Relaxed structures: Ti2GaN

Shear strain was applied to Ti2GaN between [1-100] and [0001]. The strain is the decrease of the right angle between them, in hundredths of a radian. Indices refer to the conventional cell of the ordered crystal (R-3m). Only the atoms relaxed in the strained cells.

Ti2GaN (R-3m), relaxed in AM05 (VASP):
{"group": "R-3m", "cell": {"a": 2.969, "c": 19.929}, "sites": [["Ga", "3a", 0, 0, 0], ["N", "3b", 0, 0, 0.5], ["Ti", "6c", 0, 0, 0.2242]]}

Ti2GaN (R-3m), relaxed in TM (VASP):
{"group": "R-3m", "cell": {"a": 2.984, "c": 20.013}, "sites": [["Ga", "3a", 0, 0, 0], ["N", "3b", 0, 0, 0.5], ["Ti", "6c", 0, 0, 0.2249]]}

Ti2GaN (R-3m), relaxed in LDA (CP2K):
{"group": "R-3m", "cell": {"a": 2.952, "c": 19.66}, "sites": [["Ga", "3a", 0, 0, 0], ["N", "3b", 0, 0, 0.5], ["Ti", "6c", 0, 0, 0.2245]]}

Ti2GaN (R-3m), +0.75% shear strain between [1-100] and [0001], relaxed in r2SCAN (our DFT code):
{"group": "C2/m", "cell": {"a": 5.182, "b": 2.992, "c": 6.877, "beta": 104.12}, "sites": [["Ga", "2a", 0, 0, 0], ["N", "2d", 0, 0.5, 0.5], ["Ti", "4i", 0.2235, 0, 0.6735]]}

Ti2GaN (R-3m), +0.75% shear strain between [1-100] and [0001], relaxed in PBEsol (our DFT code):
{"group": "C2/m", "cell": {"a": 5.148, "b": 2.972, "c": 6.84, "beta": 104.1}, "sites": [["Ga", "2a", 0, 0, 0], ["N", "2d", 0, 0.5, 0.5], ["Ti", "4i", 0.2232, 0, 0.6727]]}

Ti2GaN (R-3m), +0.75% shear strain between [1-100] and [0001], relaxed in AM05 (VASP):
{"group": "C2/m", "cell": {"a": 5.142, "b": 2.969, "c": 6.848, "beta": 104.06}, "sites": [["Ga", "2a", 0, 0, 0], ["N", "2d", 0, 0.5, 0.5], ["Ti", "4i", 0.2232, 0, 0.6726]]}

Ti2GaN (R-3m), +0.75% shear strain between [1-100] and [0001], relaxed in TM (VASP):
{"group": "C2/m", "cell": {"a": 5.168, "b": 2.983, "c": 6.876, "beta": 104.08}, "sites": [["Ga", "2a", 0, 0, 0], ["N", "2d", 0, 0.5, 0.5], ["Ti", "4i", 0.2241, 0, 0.6748]]}

Ti2GaN (R-3m), +0.75% shear strain between [1-100] and [0001], relaxed in r2SCAN+rVV10 (our DFT code):
{"group": "C2/m", "cell": {"a": 5.168, "b": 2.984, "c": 6.861, "beta": 104.11}, "sites": [["Ga", "2a", 0, 0, 0], ["N", "2d", 0, 0.5, 0.5], ["Ti", "4i", 0.2237, 0, 0.674]]}

Ti2GaN (R-3m), +0.75% shear strain between [1-100] and [0001], relaxed in HSE06 (our DFT code):
{"group": "C2/m", "cell": {"a": 5.148, "b": 2.972, "c": 6.898, "beta": 103.97}, "sites": [["Ga", "2a", 0, 0, 0], ["N", "2d", 0, 0.5, 0.5], ["Ti", "4i", 0.223, 0, 0.6719]]}

Ti2GaN (R-3m), +0.75% shear strain between [1-100] and [0001], relaxed in LDA (CP2K):
{"group": "C2/m", "cell": {"a": 5.114, "b": 2.952, "c": 6.759, "beta": 104.18}, "sites": [["Ga", "2a", 0, 0, 0], ["N", "2d", 0, 0.5, 0.5], ["Ti", "4i", 0.2235, 0, 0.6736]]}

Ti2GaN (R-3m), +1.5% shear strain between [1-100] and [0001], relaxed in r2SCAN (our DFT code):
{"group": "C2/m", "cell": {"a": 5.182, "b": 2.992, "c": 6.865, "beta": 103.71}, "sites": [["Ga", "2a", 0, 0, 0], ["N", "2d", 0, 0.5, 0.5], ["Ti", "4i", 0.2225, 0, 0.6735]]}

Ti2GaN (R-3m), +1.5% shear strain between [1-100] and [0001], relaxed in PBEsol (our DFT code):
{"group": "C2/m", "cell": {"a": 5.148, "b": 2.972, "c": 6.828, "beta": 103.69}, "sites": [["Ga", "2a", 0, 0, 0], ["N", "2d", 0, 0.5, 0.5], ["Ti", "4i", 0.2222, 0, 0.6727]]}

Ti2GaN (R-3m), +1.5% shear strain between [1-100] and [0001], relaxed in AM05 (VASP):
{"group": "C2/m", "cell": {"a": 5.142, "b": 2.969, "c": 6.836, "beta": 103.66}, "sites": [["Ga", "2a", 0, 0, 0], ["N", "2d", 0, 0.5, 0.5], ["Ti", "4i", 0.2222, 0, 0.6726]]}

Ti2GaN (R-3m), +1.5% shear strain between [1-100] and [0001], relaxed in TM (VASP):
{"group": "C2/m", "cell": {"a": 5.168, "b": 2.983, "c": 6.863, "beta": 103.67}, "sites": [["Ga", "2a", 0, 0, 0], ["N", "2d", 0, 0.5, 0.5], ["Ti", "4i", 0.2232, 0, 0.6748]]}

Ti2GaN (R-3m), +1.5% shear strain between [1-100] and [0001], relaxed in r2SCAN+rVV10 (our DFT code):
{"group": "C2/m", "cell": {"a": 5.168, "b": 2.984, "c": 6.849, "beta": 103.71}, "sites": [["Ga", "2a", 0, 0, 0], ["N", "2d", 0, 0.5, 0.5], ["Ti", "4i", 0.2227, 0, 0.674]]}

Ti2GaN (R-3m), +1.5% shear strain between [1-100] and [0001], relaxed in HSE06 (our DFT code):
{"group": "C2/m", "cell": {"a": 5.148, "b": 2.972, "c": 6.886, "beta": 103.57}, "sites": [["Ga", "2a", 0, 0, 0], ["N", "2d", 0, 0.5, 0.5], ["Ti", "4i", 0.2221, 0, 0.6719]]}

Ti2GaN (R-3m), +1.5% shear strain between [1-100] and [0001], relaxed in LDA (CP2K):
{"group": "C2/m", "cell": {"a": 5.114, "b": 2.952, "c": 6.747, "beta": 103.77}, "sites": [["Ga", "2a", 0, 0, 0], ["N", "2d", 0, 0.5, 0.5], ["Ti", "4i", 0.2225, 0, 0.6736]]}

Ti2GaN (R-3m), +2.25% shear strain between [1-100] and [0001], relaxed in r2SCAN (our DFT code):
{"group": "C2/m", "cell": {"a": 5.182, "b": 2.992, "c": 6.852, "beta": 103.31}, "sites": [["Ga", "2a", 0, 0, 0], ["N", "2d", 0, 0.5, 0.5], ["Ti", "4i", 0.2215, 0, 0.6735]]}

Ti2GaN (R-3m), +2.25% shear strain between [1-100] and [0001], relaxed in PBEsol (our DFT code):
{"group": "C2/m", "cell": {"a": 5.148, "b": 2.972, "c": 6.816, "beta": 103.29}, "sites": [["Ga", "2a", 0, 0, 0], ["N", "2d", 0, 0.5, 0.5], ["Ti", "4i", 0.2213, 0, 0.6727]]}

Ti2GaN (R-3m), +2.25% shear strain between [1-100] and [0001], relaxed in AM05 (VASP):
{"group": "C2/m", "cell": {"a": 5.142, "b": 2.969, "c": 6.824, "beta": 103.26}, "sites": [["Ga", "2a", 0, 0, 0], ["N", "2d", 0, 0.5, 0.5], ["Ti", "4i", 0.2212, 0, 0.6726]]}

Ti2GaN (R-3m), +2.25% shear strain between [1-100] and [0001], relaxed in TM (VASP):
{"group": "C2/m", "cell": {"a": 5.168, "b": 2.983, "c": 6.851, "beta": 103.27}, "sites": [["Ga", "2a", 0, 0, 0], ["N", "2d", 0, 0.5, 0.5], ["Ti", "4i", 0.2218, 0, 0.6748]]}

Ti2GaN (R-3m), +2.25% shear strain between [1-100] and [0001], relaxed in r2SCAN+rVV10 (our DFT code):
{"group": "C2/m", "cell": {"a": 5.168, "b": 2.984, "c": 6.836, "beta": 103.3}, "sites": [["Ga", "2a", 0, 0, 0], ["N", "2d", 0, 0.5, 0.5], ["Ti", "4i", 0.2217, 0, 0.674]]}

Ti2GaN (R-3m), +2.25% shear strain between [1-100] and [0001], relaxed in HSE06 (our DFT code):
{"group": "C2/m", "cell": {"a": 5.148, "b": 2.972, "c": 6.874, "beta": 103.16}, "sites": [["Ga", "2a", 0, 0, 0], ["N", "2d", 0, 0.5, 0.5], ["Ti", "4i", 0.2212, 0, 0.6719]]}

Ti2GaN (R-3m), +2.25% shear strain between [1-100] and [0001], relaxed in LDA (CP2K):
{"group": "C2/m", "cell": {"a": 5.114, "b": 2.952, "c": 6.735, "beta": 103.37}, "sites": [["Ga", "2a", 0, 0, 0], ["N", "2d", 0, 0.5, 0.5], ["Ti", "4i", 0.2215, 0, 0.6735]]}
